Monoclinic Mg2Ge4Te3Se3 from first principles

This crystal was derived from Mg2Pb4S3Se3 (Cm; itself made from PbS by substitution) by replacing Pb by Ge, then replacing S by Te.

Method
The geometry is from PBEsol (our DFT code, 420 eV cutoff) under symmetry constraints. Single-point runs followed with G0W0@r2SCAN (VASP) and the hybrid r2SCANh+SOC (our DFT code).

Computing times, on virtual CPUs of a shared AMD EPYC server
Method | k-points | One run
PBEsol (our DFT code) | 7×4×7 | 2.3 min on 1 CPU
TM (VASP) | 7×4×7 | not given
r2SCAN (GPAW) | 7×4×7 | not given
HSE06 (our DFT code) | 4×3×4 | 2.5 min on 4 CPUs
r2SCANh+SOC (our DFT code) | 4×3×4 | 10 min on 16 CPUs
G0W0@r2SCAN (VASP) | 4×2×4 | not given
evGW@r2SCAN (VASP) | 3×2×3 | not given
One run is the wall time to compute the 12-atom cell from scratch, at fixed geometry with those k-points, plus any analysis of its bands, orbitals and charges, which differs between methods.

The G0W0@r2SCAN gap is rough, as its basis and k-mesh aren't fully converged. r2SCANh is a global hybrid on r2SCAN.

Properties
Property | Method and value
Band gap (eV) | PBEsol gives 0.49, G0W0@r2SCAN gives 0.76, r2SCANh+SOC gives 0.96
Formation energy (eV/atom) | PBEsol gives −0.408
Volume per atom (Å³) | PBEsol gives 23.87

In PBEsol the gap is indirect; the valence edge is mainly Te p and Ge s; the conduction edge is mainly Ge p. evGW@r2SCAN tends to overestimate gaps. The self-consistent evGW@r2SCAN in the program VASP gives a band gap of 0.77 eV.

Stability
At 0 K, PBEsol finds it unstable, with imaginary vibration at the zone centre (down to 27i cm⁻¹).

Structure
data_Mg2Ge4Te3Se3
_symmetry_space_group_name_H-M 'Cm'
_symmetry_Int_Tables_number 8
_cell_length_a 20.905
_cell_length_b 4.068
_cell_length_c 7.128
_cell_angle_alpha 90
_cell_angle_beta 109.07
_cell_angle_gamma 90
loop_
_atom_site_label
_atom_site_fract_x
_atom_site_fract_y
_atom_site_fract_z
Mg1 0.9999 0 0.9897
Mg2 0.5056 0 0.5327
Te1 0.078 0 0.3997
Te2 0.2522 0 0.2406
Te3 0.9128 0 0.5699
Se1 0.5827 0 0.9141
Se2 0.7461 0 0.7433
Se3 0.4182 0 0.0591
Ge1 0.6729 0 0.3585
Ge2 0.1644 0 0.8428
Ge3 0.3295 0 0.695
Ge4 0.8376 0 0.1548